Crystal record: HfZrSe3O3 (Pm)

This crystal was derived from HfZrSe3S3 (Pm; itself made from ZrSe3 by substitution) by replacing S by O.

Method
PBE+D3(BJ): plane-wave DFT (VASP), gave the structure

Computing times, on virtual CPUs of a shared server
Method | k-points | One run
PBE+D3(BJ) (VASP) | 5×7×3 | 2.4 min on 1 CPU
One run is the wall time to compute the 8-atom cell from scratch, at fixed geometry with those k-points, plus any analysis of its bands, orbitals and charges, which differs between methods.

Structure
Monoclinic, Pm (No. 6), with a = 5.364 Å, b = 3.317 Å, c = 8.405 Å, β = 101.0°
O 1a (0.833, 0, 0.184), 1a (0.556, 0, 0.195), 1a (0.815, 0, 0.502)
Se 1b (0.093, 1/2, 0.894), 1b (0.511, 1/2, 0.834), 1b (0.270, 1/2, 0.413)
Zr 1a (0.172, 0, 0.644)
Hf 1b (0.750, 1/2, 0.332)

Hf has 6 O at 2.17 and 2 Se at 2.74 to 2.79 Å; Zr has 1 O at 2.05 and 6 Se at 2.68 to 2.77 Å.

Properties
Method | Band gap (eV) | Formation energy (eV/atom) | Volume per atom (Å³)
PBE+D3(BJ) | 0.05 | −1.597 | 18.35

The PBE+D3(BJ) gap is so narrow that the bands may be crossed or inverted.